Relaxed structures: Cu3Sn

Superlattices of Cu3Sn and Ag3Sn were built with (100) interfaces. Each has n planes of Cu and then n of Ag, and n was varied. Each stands free: its atoms and lattice relaxed, so the two kinds of layer share one in-plane lattice. The two pure crystals are given unstrained, in the same structure.

Cu3Ag3Sn2 (Pmm2), 1 + 1 superlattice, relaxed in r2SCAN:
{"group": "Pmm2", "cell": {"a": 4.507, "b": 5.884, "c": 4.999}, "sites": [["Ag", "1d", 0.5, 0.5, 0.186], ["Ag", "2h", 0.5, 0.2417, 0.6598], ["Cu", "1a", 0, 0, 0.8355], ["Cu", "2g", 0, 0.2262, 0.338], ["Sn", "1b", 0, 0.5, 0.8214], ["Sn", "1c", 0.5, 0, 0.1614]]}

Cu3Ag3Sn2 (Pmm2), 1 + 1 superlattice, relaxed in PBEsol:
{"group": "Pmm2", "cell": {"a": 4.474, "b": 5.798, "c": 4.976}, "sites": [["Ag", "1d", 0.5, 0.5, 0.1865], ["Ag", "2h", 0.5, 0.243, 0.6598], ["Cu", "1a", 0, 0, 0.8279], ["Cu", "2g", 0, 0.2301, 0.3381], ["Sn", "1b", 0, 0.5, 0.8296], ["Sn", "1c", 0.5, 0, 0.1603]]}

Cu3Ag3Sn2 (P21/m), 2 + 2 superlattice, relaxed in PBEsol:
{"group": "P2_1/m", "cell": {"a": 5.0, "b": 5.795, "c": 8.912, "beta": 90.18}, "sites": [["Ag", "2e", 0.1724, 0.25, 0.6331], ["Ag", "4f", 0.3334, 0.5023, 0.368], ["Cu", "2e", 0.2309, 0.25, 0.115], ["Cu", "4f", 0.3556, 0.0193, 0.8832], ["Sn", "2e", 0.1515, 0.75, 0.0999], ["Sn", "2e", 0.167, 0.75, 0.6534]]}

Ag3Sn (Pmmn), relaxed in r2SCAN:
{"group": "Pmmn", "origin": 2, "cell": {"a": 4.819, "b": 6.044, "c": 5.171}, "sites": [["Ag", "2a", 0.25, 0.25, 0.1737], ["Ag", "4e", 0.25, 0.0005, 0.6641], ["Sn", "2b", 0.25, 0.75, 0.1709]]}
